Trigonal CsPbSbBr6 from first principles

CsPbSbBr6 was derived from CsSnSbBr6 (P312) by replacing Sn by Pb.

r2SCAN: meta-GGA DFT (our DFT code), gave the structure
HSE06: hybrid DFT (our DFT code), at the r2SCAN geometry
PBEsol: plane-wave DFT (our DFT code), relaxed for itself

Computing times, on virtual CPUs of a shared AMD EPYC server
Method | k-points | One run
r2SCAN (our DFT code) | 4×4×3 | 40 s on 1 CPU
PBEsol (our DFT code) | 4×4×3 | 21 s on 1 CPU
MS2 (GPAW) | 4×4×3 | not given
HSE06 (our DFT code) | 2×2×2 | 37 s on 1 CPU
r2SCAN0 (our DFT code) | 2×2×2 | 53 s on 1 CPU
HSE06+BSE (VASP) | 4×4×3 | not given
One run is the wall time to compute the 9-atom cell from scratch, at fixed geometry with those k-points, plus any analysis of its bands, orbitals and charges, which differs between methods. The time of a method with +BSE in its name includes its semilocal bands and screening, but not the run whose gap it borrows.

Spin-orbit coupling is left out of the properties listed below, though the crystal holds Pb and Sb. The formation energy's elemental references include the Br2 molecule.

Property | Method and value
Band gap (eV) | r2SCAN gives 3.09, HSE06 gives 3.50, PBEsol gives 2.74
Formation energy (eV/atom) | r2SCAN gives −1.241, PBEsol gives −1.127
Volume per atom (Å³) | r2SCAN gives 44.32, PBEsol gives 42.75
Bulk modulus (GPa) | PBEsol gives 10
Harmonic-mean electron mass (m_e) | r2SCAN gives 0.732, PBEsol gives 0.638
Mean electronic permittivity | r2SCAN gives 3.39, PBEsol gives 3.69

In r2SCAN the gap is direct; the valence edge is mainly Br p and Sb s; the conduction edge is mainly Sb p and Pb p. r2SCAN0 typically makes a semiconductor's gap 0.7 eV too wide. The hybrid r2SCAN0 in our DFT code disagrees on the band gap, giving 4.38 eV. Excitons were added by the Bethe-Salpeter equation (HSE06+BSE, in VASP), on r2SCAN bands moved rigidly to the gap of HSE06. In tests, such excitons' binding energies lay 10 to 90% above those of published calculations. The ions are held still. In a polar crystal their screening weakens the real binding, at times severalfold if it is well under 1 eV. HSE06's gap is often 1 to 3 eV too narrow in a wide-gap crystal, and about 1 eV in a thin film, which puts the excitons too low by as much, and an index up to 15% too high. In HSE06+BSE, the lowest direct exciton's binding energy is 0.96 eV and the lowest bright exciton's energy is 2.74 eV. The binding energy counts from the smallest direct gap, and that exciton is dark or weak.

At 0 K, r2SCAN finds a vibration that is very soft or unstable.

data_CsPbSbBr6
_symmetry_space_group_name_H-M 'P312'
_symmetry_Int_Tables_number 149
_cell_length_a 7.588
_cell_length_b 7.588
_cell_length_c 8.001
_cell_angle_alpha 90
_cell_angle_beta 90
_cell_angle_gamma 120
loop_
_atom_site_label
_atom_site_fract_x
_atom_site_fract_y
_atom_site_fract_z
Br1 0.3811 0.0214 0.2897
Pb1 0.3333 0.6667 0.5
Sb1 0.6667 0.3333 0.5
Cs1 0 0 0

Cs has 6 Br at 3.65 Å; Sb has 6 Br at 2.83 Å; Pb has 6 Br at 3.04 Å.